Computed properties of MoCoAgCu (F-43m)

This crystal was built from MoCoNiCu (I-4m2; itself made from Co3Cu by substitution) by replacing Ni by Ag.

Method
We optimised the atoms and lattice with plane-wave PBEsol, keeping the symmetry. For comparison we relaxed it with the machine-learned potential PET-OMat-S.

Computing times, on virtual CPUs of a shared Intel Xeon (Granite Rapids) server
Method | k-points | One run
PBEsol | 14×14×14 | 3.4 min on 1 CPU
r2SCAN | 14×14×14 | 2.1 min on 2 CPUs
PET-OMat-S | n/a | under 1 s on 1 CPU
One run is the wall time to compute the 4-atom cell from scratch, at fixed geometry with those k-points, plus any analysis of its bands, orbitals and charges, which differs between methods.

The cell's proportions changed by 48% as it relaxed. A machine-learned potential finds that this structure, once disturbed, distorts and gains at least 8 meV per atom. The plasma energy is the unscreened one, from the bands' slopes on the Fermi surface, which was sampled on a fine grid of its own, and not on the k-mesh. It is not the plasmon's energy, which is shifted by transitions between bands. Among metals that have been measured, Drude fits to optical data mostly come within 10% of such values for simple and noble metals. They are up to about 40% lower for transition metals and their compounds, and lower still for strongly correlated ones. Bulk MoCoAgCu was computed with parallel spins. At its relaxed geometry under PBEsol, the lower of two antiparallel starts ends within 15 meV per magnetic atom, so the true order is left open.

Structure
The crystal is cubic (F-43m). Its primitive cell in fractional coordinates:
a, b, c = 4.215, 4.215, 4.215 Å; α, β, γ = 120°, 120°, 90°
Co 0.5 0.5 0
Ag 0.75 0.25 0.5
Cu 0 0 0
Mo 0.25 0.75 0.5

Stability
At 0 K, PBEsol finds no imaginary vibration at the zone centre, though PET-OMat-S finds it unstable, with imaginary vibration in a supercell of 32 atoms (down to 36i cm⁻¹). In PBEsol it is unstable against its elements.

Properties
Property | PBEsol | PET-OMat-S
Formation energy (eV/atom) | 0.407 | 0.415
Spin moment per atom (μB) | 0.22 | n/a
Volume per atom (Å³) | 13.24 | 13.78
Drude plasma energy (mean over directions), in eV | 3.22 | n/a

It has no band gap in PBEsol, and the states at the Fermi level are mainly Co d and Mo d.